Crystal record: C8H8OSe2 (P-1)

C8H8OSe2 was built from C8H8OS2 (P-1) by replacing S by Se.

Method
Structure relaxed by HSE06+D3 in the program VASP. Relaxed separately: r2SCAN+D3(BJ) (our DFT code).

Computing times, on virtual CPUs of a shared AMD EPYC server
Method | k-points | One run
HSE06+D3 (VASP) | 2×2×2 | not given
r2SCAN+D3(BJ) (our DFT code) | 3×3×3 | 76 s on 1 CPU
r2SCAN+rVV10 (VASP) | 3×3×3 | not given
MGGAC (VASP) | 3×3×3 | not given
DSH (VASP) | 2×2×2 | not given
One run is the wall time to compute the 38-atom cell from scratch, at fixed geometry with those k-points, plus any analysis of its bands, orbitals and charges, which differs between methods. One run of DSH (VASP) leaves out the run for its permittivity. Semilocal runs correct the energies, forces and stresses of HSE06+D3 (VASP) for a coarse k-mesh, and a single run's time leaves them out.

The formation energy's elemental references include diamond-cubic C. HSE06+D3 (VASP): In tests on layered crystals, this functional mostly had a layer's own lattice within 1%, but put the layers 2 to 3% too far apart. The HSE06+D3 k-mesh is coarse, which can put its gap about 0.1 eV off.

Properties
Band gap (eV): HSE06+D3 gives 2.59, r2SCAN+D3(BJ) gives 1.92
Formation energy (eV/atom): r2SCAN+D3(BJ) gives −0.119
Volume per atom (Å³): HSE06+D3 gives 11.25, r2SCAN+D3(BJ) gives 10.77
Harmonic-mean hole mass (m_e): r2SCAN+D3(BJ) gives 2.23

In HSE06+D3 the gap is indirect; the valence edge is mainly Se p and C p. The hybrid DSH in the program VASP disagrees on the band gap, giving 3.70 eV.

Stability
At 0 K, rVV10 in our DFT code finds no imaginary vibration at the zone centre.

Structure
Triclinic, P-1 (No. 2), with a = 7.049 Å, b = 8.065 Å, c = 8.215 Å, α = 94.5°, β = 92.0°, γ = 113.0°
H 2i (0.208, 0.372, 0.059), 2i (0.805, 0.269, 0.077), 2i (0.397, 0.704, 0.035), 2i (0.379, 0.207, 0.197), 2i (0.470, 0.038, 0.138), 2i (0.491, 0.116, 0.444), 2i (0.728, 0.138, 0.367), 2i (0.316, 0.666, 0.307)
C 2i (0.240, 0.473, 0.661), 2i (0.746, 0.499, 0.164), 2i (0.199, 0.358, 0.926), 2i (0.672, 0.306, 0.089), 2i (0.518, 0.177, 0.193), 2i (0.610, 0.195, 0.367), 2i (0.298, 0.612, 0.561), 2i (0.271, 0.561, 0.392)
O 2i (0.196, 0.397, 0.335)
Se 2i (0.138, 0.235, 0.562), 2i (0.102, 0.124, 0.825)